Mg2Mn2AsP (Pnma)

The starting structure is that of MgCuAs (Pnma), with Cu replaced by Mn, and the As on one of its sites replaced by P.

VASP relaxed the atoms and the lattice in PBE, with PBE PAW potentials (Mg, P, Mn_pv, As), a 520 eV cutoff, Gaussian smearing of 0.1 eV and 2×7×4 k-points along the computed cell's own vectors. The spins are collinear and spin–orbit coupling is left out, so no moment has an orbital part. An atom's moment is the part within a sphere round it, so the atoms' moments needn't add up to the cell's. In a test, such moments on V to Ni lay typically 0.2 to 0.4 μB from measured ordered moments. In a test, a search of spin orders like the one below ended with antiparallel spins for three in four known antiferromagnets, and with parallel ones for seven in eight ferromagnets.

Computing times, on virtual CPUs of a shared server
Method | k-points | Work | Runs | Total CPU time
PBE (VASP) | 2×7×4 | 1 cell of 24 atoms, relaxed | 6 | 4.5 h
A total includes any relaxation, mostly from another method's geometry, and further runs for band edges, spin states, other properties or references, whose cells and meshes can differ.

The PBE formation energy is against the pure elements, each relaxed by the same method, and has no fitted corrections. In a test on known compounds, such values lay typically 0.05 eV per atom from measured enthalpies, and over 0.18 in one case of ten. It doesn't show whether the crystal is stable against other compounds.

Net spin moment of the 24-atom cell: PBE gives 0.00 μB
Formation energy: PBE gives −0.406 eV/atom
Volume: PBE gives 15.45 Å³ per atom

In PBE the state given has antiparallel spins that cancel, and no gap or one of under 0.1 eV. Its spins started with sizes of 4 μB on Mn. The crystal was first relaxed from a start with parallel spins, and two other patterns of signs were then tried at that geometry. The lower lay 62 meV per atom of Mn below the first state, so it was relaxed in its turn and is the one given. The first had parallel spins, with a net moment of 18.75 μB for this cell. An order that wasn't tried may lie lower. The relaxation kept the symmetry of the atoms and their starting spins. Any distortions of under 0.02 Å were then averaged out.

The crystal is orthorhombic (Pnma). Its 24-atom cell in fractional coordinates:
a, b, c = 13.284, 3.807, 7.332 Å; α, β, γ = 90°, 90°, 90°
Mg 0.142 0.25 0.3135
Mg 0.3992 0.25 0.4486
Mg 0.1008 0.75 0.9486
Mg 0.358 0.75 0.8135
Mg 0.6008 0.75 0.5514
Mg 0.858 0.75 0.6865
Mg 0.8992 0.25 0.0514
Mg 0.642 0.25 0.1865
P 0.5019 0.25 0.764
P 0.4981 0.75 0.236
P 0.9981 0.75 0.264
P 0.0019 0.25 0.736
Mn 0.4434 0.25 0.0678
Mn 0.1779 0.25 0.6971
Mn 0.0566 0.75 0.5678
Mn 0.9434 0.25 0.4322
Mn 0.6779 0.25 0.8029
Mn 0.5566 0.75 0.9322
Mn 0.8221 0.75 0.3029
Mn 0.3221 0.75 0.1971
As 0.2541 0.25 0.0099
As 0.2459 0.75 0.5099
As 0.7541 0.25 0.4901
As 0.7459 0.75 0.9901

Spin moments in μB, in the same order of atoms:
PBE: 0.00 −0.01 0.01 0.00 −0.01 0.00 0.01 0.00 −0.06 −0.06 0.06 0.06 1.88 −2.74 −1.88 −1.88 2.74 1.88 −2.74 2.74 −0.02 0.02 0.02 −0.02